Relaxed structures: Ni6CuAl

In Ni6CuAl, one Cu atom in 4 was replaced by Zn or Pd. All runs used one cell of 32 atoms, in which the atoms and the lattice relaxed.

Ni6CuAl (P4/mmm), spin-polarized, relaxed in PBEsol (VASP):
{"group": "P4/mmm", "cell": {"a": 3.502, "c": 7.013}, "sites": [["Al", "1a", 0, 0, 0], ["Cu", "1b", 0, 0, 0.5], ["Ni", "1c", 0.5, 0.5, 0], ["Ni", "1d", 0.5, 0.5, 0.5], ["Ni", "4i", 0, 0.5, 0.252]]}

Zn substituting for Cu in Ni6CuAl (P4/mmm), 1 in 4, spin-polarized, relaxed in PBEsol (VASP):
{"group": "I4/mmm", "cell": {"a": 7.012, "c": 14.054}, "sites": [["Al", "4d", 0, 0.5, 0.25], ["Al", "4e", 0, 0, 0.2497], ["Cu", "2b", 0, 0, 0.5], ["Cu", "4c", 0, 0.5, 0], ["Ni", "8f", 0.25, 0.25, 0.25], ["Ni", "8h", 0.2488, 0.2488, 0.5], ["Ni", "16n", 0, 0.2497, 0.3758], ["Ni", "16n", 0, 0.2514, 0.1246], ["Zn", "2a", 0, 0, 0]]}

Pd substituting for Cu in Ni6CuAl (P4/mmm), 1 in 4, spin-polarized, relaxed in PBEsol (VASP):
{"group": "I4/mmm", "cell": {"a": 7.028, "c": 14.074}, "sites": [["Al", "4d", 0, 0.5, 0.25], ["Al", "4e", 0, 0, 0.2491], ["Cu", "2b", 0, 0, 0.5], ["Cu", "4c", 0, 0.5, 0], ["Ni", "8f", 0.25, 0.25, 0.25], ["Ni", "8h", 0.2467, 0.2467, 0.5], ["Ni", "16n", 0, 0.2489, 0.3754], ["Ni", "16n", 0, 0.2533, 0.1255], ["Pd", "2a", 0, 0, 0]]}
